Crystal record: Ru2Sb3 (R-3c)

This crystal was modelled from Fe2Sb3 (R-3c) by replacing Fe by Ru.

How was it computed?
Structure relaxed by PBEsol in our DFT code. Relaxed separately: the hybrid HSE06 (our DFT code), the machine-learned potential MACE-MPA-0 and r2SCAN (VASP).

Computing times, on virtual CPUs of a shared AMD EPYC server
Method | k-points | One run
PBEsol (our DFT code) | 7×7×7 | 47 s on 1 CPU
v2-sregTM (VASP) | 7×7×7 | not given
r2SCAN (VASP) | 7×7×7 | not given
HSE06 (our DFT code) | 7×7×7 | 45 s on 16 CPUs
HSE12 (our DFT code) | 7×7×7 | 41 s on 16 CPUs
MACE-MPA-0 | n/a | under 1 s on 1 CPU
PBEsol+DMFT (w2dynamics) | 6×6×6 | not given
One run is the wall time to compute the 10-atom cell from scratch, at fixed geometry with those k-points, plus any analysis of its bands, orbitals and charges, which differs between methods. DMFT's k-points and times are for primitive cells, which can have fewer atoms, and one run covers its bands and all the iterations of its loop.

A machine-learned potential finds that this structure, once disturbed, distorts and gains at least 30 meV per atom. HSE06 tends to make a metal's bands too wide and its moments too large, so a GGA is often nearer to measurement. The density of states is a broadened average over interpolated bands, and can be 20% or more from the value at the Fermi level itself.

Where are the atoms?
data_Ru2Sb3
_symmetry_space_group_name_H-M 'R-3c'
_symmetry_Int_Tables_number 167
_cell_length_a 6.605
_cell_length_b 6.605
_cell_length_c 16.848
_cell_angle_alpha 90
_cell_angle_beta 90
_cell_angle_gamma 120
loop_
_atom_site_label
_atom_site_fract_x
_atom_site_fract_y
_atom_site_fract_z
Ru1 0 0 0.1681
Sb1 0 0.3455 0.25

What does the calculation predict?
Formation energy (eV/atom): PBEsol gives −0.107, HSE06 gives −0.243, MACE-MPA-0 gives −0.105, r2SCAN gives −0.151
Volume per atom (Å³): PBEsol gives 21.22, HSE06 gives 21.18, MACE-MPA-0 gives 21.92, r2SCAN gives 21.62
Density of states at E_F (states/eV per atom): PBEsol gives 0.65, HSE06 gives 0.49, r2SCAN gives 0.63
Highest phonon at Γ (cm⁻¹): PBEsol gives 239, MACE-MPA-0 gives 196

It has no band gap in PBEsol, and the states at the Fermi level are mainly Ru d. It has none in HSE06 or HSE12 either. Dynamical mean-field theory (PBEsol+DMFT in w2dynamics; U = 4.7 eV and J = 0.62 eV on Ru d; a static U of 2 eV on Sb p) describes the paramagnet at 600 K. Such results depend on U and J, and some true Mott insulators stay metals. The paramagnet is a Fermi liquid. It has a mass enhancement of 1.1 and no large unscreened d moment.

What is known of its stability?
At 0 K, PBEsol finds it unstable against strain.